Relaxed structures: Mg14Ge5O24

One point defect at a time was put into Mg14Ge5O24: O vacancy (site 3 of 9); Mg vacancy (site 6 of 6). The perfect cell has 86 atoms. Its lattice was held, and the atoms relaxed.

Mg14Ge5O24 (Pbam), relaxed in r2SCAN:
{"group": "Pbam", "cell": {"a": 10.217, "b": 14.511, "c": 5.942}, "sites": [["Ge", "2a", 0, 0, 0], ["Ge", "4g", 0.0015, 0.3743, 0], ["Ge", "4h", 0.1744, 0.6865, 0.5], ["Mg", "2b", 0, 0, 0.5], ["Mg", "2d", 0, 0.5, 0.5], ["Mg", "4g", 0.1783, 0.1757, 0], ["Mg", "4h", 0.1471, 0.3261, 0.5], ["Mg", "8i", 0.0809, 0.8316, 0.246], ["Mg", "8i", 0.2486, 0.4956, 0.2423], ["O", "4g", 0.0033, 0.2518, 0], ["O", "4g", 0.1515, 0.9217, 0], ["O", "4g", 0.1627, 0.5838, 0], ["O", "4h", 0.0215, 0.7441, 0.5], ["O", "4h", 0.1685, 0.914, 0.5], ["O", "4h", 0.1702, 0.5678, 0.5], ["O", "8i", 0.0777, 0.0757, 0.2243], ["O", "8i", 0.0811, 0.4143, 0.2482], ["O", "8i", 0.2485, 0.7435, 0.2719]]}

Mg14Ge5O24 (Pbam), relaxed in PBEsol:
{"group": "Pbam", "cell": {"a": 10.242, "b": 14.546, "c": 5.957}, "sites": [["Ge", "2a", 0, 0, 0], ["Ge", "4g", 0.0013, 0.3744, 0], ["Ge", "4h", 0.174, 0.6862, 0.5], ["Mg", "2b", 0, 0, 0.5], ["Mg", "2d", 0, 0.5, 0.5], ["Mg", "4g", 0.1785, 0.1757, 0], ["Mg", "4h", 0.1475, 0.326, 0.5], ["Mg", "8i", 0.0809, 0.8315, 0.2461], ["Mg", "8i", 0.2488, 0.4954, 0.242], ["O", "4g", 0.0036, 0.2515, 0], ["O", "4g", 0.1518, 0.9214, 0], ["O", "4g", 0.1632, 0.5837, 0], ["O", "4h", 0.021, 0.7442, 0.5], ["O", "4h", 0.1686, 0.9139, 0.5], ["O", "4h", 0.1704, 0.5672, 0.5], ["O", "8i", 0.078, 0.0759, 0.2246], ["O", "8i", 0.0813, 0.4143, 0.2488], ["O", "8i", 0.2485, 0.7436, 0.2717]]}

Mg14Ge5O24 (Pbam), relaxed in r2SCAN+rVV10:
{"group": "Pbam", "cell": {"a": 10.187, "b": 14.479, "c": 5.927}, "sites": [["Ge", "2a", 0, 0, 0], ["Ge", "4g", 0.0015, 0.3743, 0], ["Ge", "4h", 0.1745, 0.6865, 0.5], ["Mg", "2b", 0, 0, 0.5], ["Mg", "2d", 0, 0.5, 0.5], ["Mg", "4g", 0.1782, 0.1757, 0], ["Mg", "4h", 0.1474, 0.3263, 0.5], ["Mg", "8i", 0.0809, 0.8316, 0.246], ["Mg", "8i", 0.2486, 0.4955, 0.2422], ["O", "4g", 0.0033, 0.2517, 0], ["O", "4g", 0.1518, 0.9215, 0], ["O", "4g", 0.163, 0.5837, 0], ["O", "4h", 0.0212, 0.7441, 0.5], ["O", "4h", 0.1686, 0.9139, 0.5], ["O", "4h", 0.1703, 0.5677, 0.5], ["O", "8i", 0.0779, 0.0758, 0.2247], ["O", "8i", 0.0811, 0.4144, 0.2485], ["O", "8i", 0.2487, 0.7437, 0.2714]]}

Mg14Ge5O24 (Pbam), relaxed in HSE06:
{"group": "Pbam", "cell": {"a": 10.22, "b": 14.509, "c": 5.942}, "sites": [["Ge", "2a", 0, 0, 0], ["Ge", "4g", 0.0015, 0.3743, 0], ["Ge", "4h", 0.1745, 0.6865, 0.5], ["Mg", "2b", 0, 0, 0.5], ["Mg", "2d", 0, 0.5, 0.5], ["Mg", "4g", 0.1784, 0.1757, 0], ["Mg", "4h", 0.1468, 0.326, 0.5], ["Mg", "8i", 0.0809, 0.8318, 0.246], ["Mg", "8i", 0.2487, 0.4955, 0.2423], ["O", "4g", 0.0033, 0.2519, 0], ["O", "4g", 0.1511, 0.922, 0], ["O", "4g", 0.1623, 0.584, 0], ["O", "4h", 0.0221, 0.7439, 0.5], ["O", "4h", 0.1684, 0.914, 0.5], ["O", "4h", 0.1701, 0.5679, 0.5], ["O", "8i", 0.0774, 0.0754, 0.2236], ["O", "8i", 0.0811, 0.4141, 0.2477], ["O", "8i", 0.2485, 0.7433, 0.2725]]}

A neutral O vacancy (site 3 of 9) in Mg14Ge5O24 (Pbam), 86-atom cell, relaxed in r2SCAN (doubtful: the result may have an error that comes from the set-up or the analysis):
85
Lattice="0 0 5.9421 10.2172 0 0 0 14.5111 0" pbc="T T T"
Ge 0.004 0.014 0
O 3.469 1.201 0
O 8.671 1.17 0
Ge 5.144 1.831 0
Mg 1.91 2.51 0
O 5.147 3.602 0
Mg 6.949 4.745 0
Ge 0.008 5.24 0
O 3.559 6.119 0
O 8.541 6.059 0
Ge 5.103 7.259 0
O 6.651 8.396 0
O 1.668 8.494 0
Ge 10.201 9.069 0
Mg 3.286 9.798 0
O 5.079 10.912 0
O 10.185 10.864 0
Mg 8.398 11.943 0
Ge 5.097 12.683 0
O 6.776 13.299 0
O 1.549 13.401 0
O 0.789 1.146 1.32
O 5.896 6.156 1.335
O 4.31 8.357 1.332
O 9.43 13.437 1.33
Mg 7.639 0.046 1.439
Mg 2.507 7.18 1.432
Mg 7.697 7.312 1.424
Mg 2.582 14.44 1.444
O 5.949 1.246 1.477
Mg 9.341 2.398 1.515
Mg 4.278 4.832 1.462
O 0.817 6.027 1.482
O 9.387 8.52 1.481
Mg 5.938 9.684 1.463
Mg 0.829 12.061 1.457
O 4.285 13.27 1.476
O 2.551 3.53 1.608
O 7.697 3.708 1.618
O 2.541 10.808 1.617
O 7.65 10.985 1.615
Mg 5.11 0.003 2.971
O 3.369 0.991 2.971
O 8.495 1.22 2.971
Mg 6.589 2.543 2.971
Ge 3.307 2.717 2.971
O 4.871 3.543 2.971
O 10.003 3.68 2.971
Ge 8.454 4.559 2.971
Mg 1.489 4.782 2.971
O 3.39 6.001 2.971
O 8.467 6.272 2.971
Mg 0.007 7.24 2.971
Mg 5.105 7.259 2.971
O 1.744 8.253 2.971
O 6.833 8.507 2.971
Mg 8.719 9.773 2.971
Ge 1.783 9.968 2.971
O 0.223 10.816 2.971
O 5.33 10.965 2.971
Ge 6.888 11.797 2.971
Mg 3.617 11.977 2.971
O 1.714 13.289 2.971
O 6.844 13.523 2.971
Mg 0.006 14.497 2.971
O 2.551 3.53 4.334
O 7.697 3.708 4.324
O 2.541 10.808 4.325
O 7.65 10.985 4.327
Mg 9.341 2.398 4.427
Mg 7.639 0.046 4.503
O 5.949 1.246 4.465
Mg 4.278 4.832 4.48
O 0.817 6.027 4.46
Mg 2.507 7.18 4.51
Mg 7.697 7.312 4.518
O 9.387 8.52 4.461
Mg 5.938 9.684 4.479
Mg 0.829 12.061 4.485
O 4.285 13.27 4.466
Mg 2.582 14.44 4.498
O 0.789 1.146 4.622
O 5.896 6.156 4.608
O 4.31 8.357 4.61
O 9.43 13.437 4.613

A neutral O vacancy (site 3 of 9) in Mg14Ge5O24 (Pbam), 86-atom cell, relaxed in PBEsol (doubtful: the result may have an error that comes from the set-up or the analysis):
85
Lattice="0 0 5.9565 10.2422 0 0 0 14.5463 0" pbc="T T T"
Ge 0.004 0.014 0
O 3.473 1.202 0
O 8.69 1.176 0
Ge 5.155 1.836 0
Mg 1.912 2.518 0
O 5.162 3.616 0
Mg 6.969 4.757 0
Ge 0.006 5.253 0
O 3.565 6.13 0
O 8.557 6.075 0
Ge 5.115 7.276 0
O 6.67 8.421 0
O 1.677 8.512 0
Ge 10.228 9.09 0
Mg 3.292 9.821 0
O 5.089 10.934 0
O 10.207 10.894 0
Mg 8.417 11.972 0
Ge 5.111 12.713 0
O 6.797 13.332 0
O 1.555 13.429 0
O 0.793 1.151 1.325
O 5.913 6.169 1.34
O 4.317 8.379 1.337
O 9.451 13.466 1.335
Mg 7.658 0.048 1.441
Mg 2.515 7.196 1.434
Mg 7.714 7.331 1.425
Mg 2.587 14.474 1.446
O 5.966 1.25 1.484
Mg 9.365 2.404 1.518
Mg 4.289 4.843 1.467
O 0.821 6.04 1.489
O 9.408 8.54 1.488
Mg 5.953 9.708 1.467
Mg 0.831 12.089 1.461
O 4.294 13.302 1.483
O 2.556 3.542 1.61
O 7.72 3.716 1.62
O 2.546 10.835 1.619
O 7.668 11.01 1.617
Mg 5.123 0.003 2.978
O 3.375 0.985 2.978
O 8.515 1.223 2.978
Mg 6.609 2.552 2.978
Ge 3.317 2.719 2.978
O 4.887 3.554 2.978
O 10.036 3.685 2.978
Ge 8.483 4.575 2.978
Mg 1.497 4.793 2.978
O 3.399 6.015 2.978
O 8.486 6.296 2.978
Mg 0.007 7.258 2.978
Mg 5.117 7.276 2.978
O 1.751 8.264 2.978
O 6.851 8.528 2.978
Mg 8.737 9.799 2.978
Ge 1.783 9.988 2.978
O 0.218 10.845 2.978
O 5.337 10.988 2.978
Ge 6.9 11.83 2.978
Mg 3.622 12.005 2.978
O 1.719 13.32 2.978
O 6.862 13.564 2.978
Mg 0.006 14.532 2.978
O 2.556 3.542 4.346
O 7.72 3.716 4.337
O 2.546 10.835 4.337
O 7.668 11.01 4.339
Mg 9.365 2.404 4.438
Mg 7.658 0.048 4.516
O 5.966 1.25 4.472
Mg 4.289 4.843 4.49
O 0.821 6.04 4.467
Mg 2.515 7.196 4.523
Mg 7.714 7.331 4.531
O 9.408 8.54 4.469
Mg 5.953 9.708 4.489
Mg 0.831 12.089 4.495
O 4.294 13.302 4.474
Mg 2.587 14.474 4.51
O 0.793 1.151 4.631
O 5.913 6.169 4.617
O 4.317 8.379 4.619
O 9.451 13.466 4.622

A neutral O vacancy (site 3 of 9) in Mg14Ge5O24 (Pbam), 86-atom cell, relaxed in r2SCAN+rVV10 (doubtful: the result may have an error that comes from the set-up or the analysis):
85
Lattice="0 0 5.9267 10.1872 0 0 0 14.4795 0" pbc="T T T"
Ge 0.004 0.014 0
O 3.455 1.198 0
O 8.644 1.169 0
Ge 5.128 1.827 0
Mg 1.899 2.508 0
O 5.131 3.597 0
Mg 6.927 4.733 0
Ge 0.009 5.223 0
O 8.517 6.044 0
O 3.547 6.104 0
Ge 5.088 7.243 0
O 6.635 8.38 0
O 1.666 8.473 0
Ge 10.171 9.048 0
Mg 3.277 9.777 0
O 10.155 10.841 0
O 5.064 10.886 0
Mg 8.375 11.918 0
Ge 5.082 12.655 0
O 6.759 13.271 0
O 1.546 13.369 0
O 0.789 1.145 1.319
O 5.881 6.141 1.334
O 4.295 8.34 1.331
O 9.4 13.405 1.329
Mg 7.616 0.048 1.435
Mg 2.499 7.164 1.427
Mg 7.674 7.296 1.42
Mg 2.575 14.41 1.44
O 5.931 1.242 1.475
Mg 9.316 2.397 1.509
Mg 4.266 4.82 1.459
O 0.813 6.013 1.478
O 9.359 8.499 1.479
Mg 5.921 9.664 1.459
Mg 0.826 12.034 1.454
O 4.272 13.243 1.474
O 2.543 3.526 1.601
O 7.673 3.698 1.61
O 2.534 10.786 1.61
O 7.629 10.958 1.607
Mg 5.095 0.003 2.963
O 3.358 0.988 2.963
O 8.47 1.22 2.963
Mg 6.573 2.534 2.963
Ge 3.297 2.711 2.963
O 4.861 3.535 2.963
O 9.977 3.673 2.963
Ge 8.427 4.551 2.963
Mg 1.488 4.774 2.963
O 3.379 5.987 2.963
O 8.441 6.26 2.963
Mg 0.006 7.224 2.963
Mg 5.09 7.243 2.963
O 1.739 8.232 2.963
O 6.813 8.49 2.963
Mg 8.691 9.75 2.963
Ge 1.778 9.945 2.963
O 0.218 10.792 2.963
O 5.31 10.941 2.963
Ge 6.869 11.772 2.963
Mg 3.603 11.955 2.963
O 1.71 13.258 2.963
O 6.825 13.496 2.963
Mg 0.006 14.467 2.963
O 2.543 3.526 4.326
O 7.673 3.698 4.316
O 2.534 10.786 4.317
O 7.629 10.958 4.319
Mg 9.316 2.397 4.418
O 0.813 6.013 4.449
O 9.359 8.499 4.448
Mg 7.616 0.048 4.492
O 5.931 1.242 4.451
Mg 4.266 4.82 4.468
Mg 2.499 7.164 4.499
Mg 7.674 7.296 4.507
Mg 5.921 9.664 4.467
Mg 0.826 12.034 4.473
O 4.272 13.243 4.453
Mg 2.575 14.41 4.487
O 0.789 1.145 4.608
O 5.881 6.141 4.593
O 4.295 8.34 4.595
O 9.4 13.405 4.598

A neutral O vacancy (site 3 of 9) in Mg14Ge5O24 (Pbam), 86-atom cell, relaxed in HSE06 (doubtful: the result may have an error that comes from the set-up or the analysis):
85
Lattice="0 0 5.942 10.2202 0 0 0 14.509 0" pbc="T T T"
Ge 0.005 0.016 0
O 3.475 1.203 0
O 8.679 1.167 0
Ge 5.146 1.831 0
Mg 1.913 2.508 0
O 5.148 3.6 0
Mg 6.952 4.745 0
Ge 0.007 5.244 0
O 3.564 6.122 0
O 8.545 6.057 0
Ge 5.104 7.257 0
O 6.648 8.391 0
O 1.665 8.496 0
Ge 10.204 9.07 0
Mg 3.286 9.796 0
O 5.08 10.912 0
O 10.188 10.861 0
Mg 8.4 11.941 0
Ge 5.098 12.68 0
O 6.774 13.295 0
O 1.545 13.404 0
O 0.786 1.143 1.316
O 5.894 6.159 1.331
O 4.314 8.352 1.329
O 9.436 13.439 1.326
Mg 7.642 0.046 1.439
Mg 2.508 7.178 1.432
Mg 7.698 7.311 1.424
Mg 2.582 14.437 1.445
O 5.95 1.248 1.474
Mg 9.343 2.395 1.516
Mg 4.28 4.833 1.462
O 0.817 6.024 1.48
O 9.391 8.522 1.477
Mg 5.94 9.68 1.463
Mg 0.829 12.061 1.457
O 4.287 13.266 1.473
O 2.552 3.526 1.611
O 7.701 3.71 1.621
O 2.541 10.803 1.621
O 7.653 10.987 1.618
Mg 5.112 0.003 2.971
O 3.37 0.993 2.971
O 8.5 1.219 2.971
Mg 6.587 2.545 2.971
Ge 3.306 2.717 2.971
O 4.866 3.54 2.971
O 10 3.681 2.971
Ge 8.456 4.558 2.971
Mg 1.486 4.78 2.971
O 3.392 6 2.971
O 8.47 6.268 2.971
Mg 0.008 7.239 2.971
Mg 5.106 7.258 2.971
O 1.745 8.254 2.971
O 6.833 8.506 2.971
Mg 8.725 9.773 2.971
Ge 1.784 9.967 2.971
O 0.229 10.813 2.971
O 5.337 10.965 2.971
Ge 6.891 11.795 2.971
Mg 3.622 11.973 2.971
O 1.712 13.288 2.971
O 6.846 13.518 2.971
Mg 0.006 14.494 2.971
O 2.552 3.526 4.331
O 7.701 3.71 4.321
O 2.541 10.803 4.321
O 7.653 10.987 4.324
Mg 9.343 2.395 4.426
Mg 7.642 0.046 4.503
O 5.95 1.248 4.468
Mg 4.28 4.833 4.48
O 0.817 6.024 4.462
Mg 2.508 7.178 4.51
Mg 7.698 7.311 4.518
O 9.391 8.522 4.465
Mg 5.94 9.68 4.479
Mg 0.829 12.061 4.485
O 4.287 13.266 4.469
Mg 2.582 14.437 4.497
O 0.786 1.143 4.626
O 5.894 6.159 4.611
O 4.314 8.352 4.613
O 9.436 13.439 4.616

A neutral Mg vacancy (site 6 of 6) in Mg14Ge5O24 (Pbam), 86-atom cell, spin-polarized, relaxed in r2SCAN:
85
Lattice="0 0 5.9421 10.2172 0 0 0 14.5111 0" pbc="T T T"
Ge 0.006 0.003 0.006
O 8.671 1.134 0.006
O 3.449 1.189 0.015
Ge 5.139 1.724 0.038
Ge 0.017 5.437 0.003
O 6.656 8.411 0.015
O 5.07 10.905 0.002
O 10.175 10.875 0.004
Mg 8.392 11.955 0.003
Ge 5.094 12.68 0.007
O 6.773 13.285 0.001
O 1.551 13.378 0.006
O 3.509 6.223 0.072
O 5.213 3.49 0.186
O 0.796 1.102 1.339
Mg 4.194 4.827 1.314
O 5.888 6.149 1.328
O 4.309 8.374 1.348
O 9.43 13.412 1.341
Mg 2.467 7.313 1.38
Mg 7.67 7.318 1.436
Mg 7.672 0.031 1.452
O 5.97 1.155 1.495
Mg 9.398 2.453 1.459
O 0.828 6.03 1.48
O 9.39 8.506 1.474
Mg 5.924 9.688 1.475
Mg 0.829 12.073 1.467
O 4.28 13.259 1.481
Mg 2.57 14.452 1.454
O 2.552 3.548 1.61
O 7.695 3.723 1.592
O 2.535 10.789 1.624
O 7.646 10.978 1.622
O 4.942 3.489 2.723
Mg 6.671 2.484 2.947
O 3.358 6.031 2.877
Mg 0.007 0.009 2.978
O 3.39 1.006 2.973
O 8.497 1.247 2.977
Ge 3.334 2.742 2.975
O 9.983 3.721 2.976
Ge 8.417 4.556 2.96
Mg 1.489 4.716 2.983
O 8.474 6.278 2.971
Mg 5.146 7.172 2.997
Mg 10.213 7.253 2.981
O 1.738 8.241 2.985
O 6.836 8.504 2.972
Mg 8.712 9.78 2.966
Ge 1.782 9.968 2.986
O 0.22 10.801 2.98
O 5.326 10.966 2.982
Ge 6.89 11.794 2.984
Mg 3.607 11.988 2.977
O 1.726 13.271 2.977
O 6.856 13.515 2.99
Mg 5.111 14.496 2.982
O 2.516 3.489 4.298
O 7.659 3.718 4.312
O 2.539 10.806 4.333
O 7.65 10.965 4.335
Mg 7.661 0.056 4.511
O 5.939 1.246 4.47
Mg 9.393 2.454 4.486
O 0.835 6.016 4.468
Mg 2.555 7.16 4.509
Mg 7.696 7.345 4.514
O 9.388 8.512 4.462
Mg 5.93 9.683 4.484
Mg 0.826 12.079 4.486
O 4.283 13.269 4.475
Mg 2.572 14.458 4.502
O 0.794 1.097 4.615
O 5.966 6.227 4.635
O 4.305 8.35 4.603
O 9.426 13.415 4.615
Mg 1.836 2.558 5.941
O 0.042 3.659 5.941
Mg 6.881 4.726 5.901
O 8.561 6.046 5.941
Ge 5.093 7.24 5.94
O 1.646 8.514 5.916
Ge 10.184 9.101 5.939
Mg 3.29 9.824 5.937

A neutral Mg vacancy (site 6 of 6) in Mg14Ge5O24 (Pbam), 86-atom cell, spin-polarized, relaxed in PBEsol:
85
Lattice="0 0 5.9565 10.2422 0 0 0 14.5463 0" pbc="T T T"
Ge 0.006 0.002 0.008
O 8.694 1.14 0.005
O 3.456 1.196 0.016
Ge 5.153 1.753 0.034
Mg 1.842 2.56 0.031
O 0.042 3.662 0.002
O 6.674 8.429 0.008
O 5.079 10.927 0.001
O 10.201 10.902 0.003
Mg 8.413 11.982 0.003
Ge 5.111 12.713 0.007
O 6.799 13.316 0.003
O 1.56 13.409 0.007
O 5.227 3.522 0.139
O 3.534 6.221 0.056
O 0.802 1.107 1.343
O 5.904 6.162 1.332
O 4.313 8.396 1.335
O 9.452 13.441 1.346
Mg 4.216 4.822 1.353
Mg 2.48 7.294 1.404
Mg 7.685 7.33 1.437
Mg 7.69 0.04 1.453
O 5.986 1.172 1.502
Mg 9.417 2.459 1.463
O 0.816 6.044 1.478
O 9.404 8.528 1.477
Mg 5.936 9.716 1.474
Mg 0.836 12.104 1.469
O 4.293 13.295 1.488
Mg 2.583 14.493 1.459
O 2.57 3.547 1.633
O 7.711 3.733 1.595
O 2.544 10.819 1.625
O 7.662 10.998 1.624
O 4.952 3.511 2.805
O 3.334 6.063 2.863
Mg 0.009 0.009 2.983
O 3.396 1.003 2.99
O 8.523 1.251 2.983
Mg 6.673 2.506 2.966
Ge 3.361 2.75 3.017
O 10.024 3.732 2.975
Ge 8.453 4.571 2.962
Mg 1.52 4.747 2.981
O 8.491 6.304 2.976
Mg 5.121 7.157 3.001
Mg 10.237 7.271 2.982
O 1.732 8.262 2.992
O 6.839 8.516 2.976
Mg 8.74 9.813 2.971
Ge 1.78 9.992 2.99
O 0.216 10.84 2.984
O 5.332 10.989 2.985
Ge 6.901 11.828 2.989
Mg 3.613 12.021 2.983
O 1.735 13.304 2.984
O 6.877 13.557 2.995
Mg 5.126 14.541 2.992
O 2.477 3.483 4.326
O 7.696 3.728 4.323
O 2.545 10.834 4.343
O 7.667 10.987 4.343
Mg 7.681 0.062 4.523
O 5.963 1.238 4.483
Mg 9.426 2.464 4.491
O 0.828 6.032 4.472
Mg 2.566 7.156 4.499
Mg 7.725 7.364 4.524
O 9.409 8.536 4.467
Mg 5.937 9.707 4.488
Mg 0.833 12.11 4.496
O 4.293 13.3 4.483
Mg 2.583 14.496 4.518
O 0.798 1.099 4.622
O 5.99 6.246 4.64
O 4.314 8.37 4.608
O 9.45 13.445 4.622
Mg 6.899 4.721 5.908
O 1.659 8.521 5.935
Mg 3.286 9.844 5.949
Ge 0.008 5.448 5.954
O 8.568 6.06 5.95
Ge 5.107 7.255 5.952
Ge 10.218 9.118 5.953

A neutral Mg vacancy (site 6 of 6) in Mg14Ge5O24 (Pbam), 86-atom cell, spin-polarized, relaxed in r2SCAN+rVV10:
85
Lattice="0 0 5.9267 10.1872 0 0 0 14.4795 0" pbc="T T T"
Ge 0.006 0.003 0.006
O 8.644 1.133 0.006
O 3.436 1.186 0.015
Ge 5.124 1.723 0.036
Mg 1.83 2.553 0.004
O 0.043 3.649 0
Ge 0.017 5.424 0.003
O 6.638 8.392 0.014
O 5.059 10.88 0.003
O 10.145 10.852 0.005
Mg 8.368 11.929 0.003
Ge 5.079 12.652 0.007
O 1.55 13.347 0.007
O 6.755 13.259 0.002
O 3.496 6.204 0.067
O 5.193 3.488 0.175
O 0.796 1.101 1.338
Mg 4.181 4.815 1.31
O 5.872 6.132 1.326
O 4.293 8.353 1.347
O 9.4 13.381 1.34
Mg 7.65 0.032 1.448
Mg 2.459 7.295 1.375
Mg 7.647 7.301 1.432
O 5.953 1.155 1.492
Mg 9.37 2.447 1.455
O 0.826 6.018 1.478
O 9.362 8.485 1.471
Mg 5.906 9.667 1.471
Mg 0.827 12.045 1.464
O 4.266 13.232 1.48
Mg 2.563 14.423 1.451
O 2.545 3.542 1.609
O 7.67 3.712 1.583
O 2.529 10.767 1.616
O 7.624 10.951 1.615
O 4.933 3.489 2.721
Mg 6.653 2.477 2.941
O 3.347 6.014 2.875
Mg 0.007 0.008 2.97
O 3.38 1.007 2.968
O 8.472 1.245 2.969
Ge 3.328 2.741 2.976
O 9.957 3.713 2.968
Ge 8.391 4.546 2.951
Mg 1.487 4.709 2.977
O 8.448 6.266 2.964
Mg 5.129 7.156 2.988
Mg 10.182 7.237 2.973
O 1.735 8.22 2.976
O 6.816 8.486 2.964
Mg 8.684 9.756 2.958
Ge 1.779 9.945 2.978
O 0.216 10.777 2.972
O 5.305 10.942 2.974
Ge 6.869 11.769 2.976
Mg 3.593 11.966 2.968
O 1.722 13.241 2.969
O 6.836 13.488 2.982
Mg 5.096 14.466 2.974
O 2.513 3.491 4.298
O 7.637 3.707 4.304
O 2.534 10.785 4.324
O 7.627 10.939 4.327
O 9.36 8.491 4.449
Mg 7.638 0.056 4.499
O 5.922 1.242 4.456
Mg 9.367 2.449 4.474
O 0.83 6.005 4.454
Mg 2.547 7.143 4.496
Mg 7.672 7.327 4.502
Mg 5.912 9.662 4.472
Mg 0.824 12.052 4.475
O 4.27 13.241 4.461
Mg 2.565 14.427 4.491
O 0.794 1.097 4.601
O 5.948 6.208 4.618
O 4.291 8.333 4.588
O 9.397 13.383 4.6
Mg 6.859 4.715 5.883
O 8.532 6.033 5.926
Ge 5.077 7.221 5.922
O 1.645 8.495 5.898
Ge 10.154 9.081 5.923
Mg 3.282 9.802 5.921
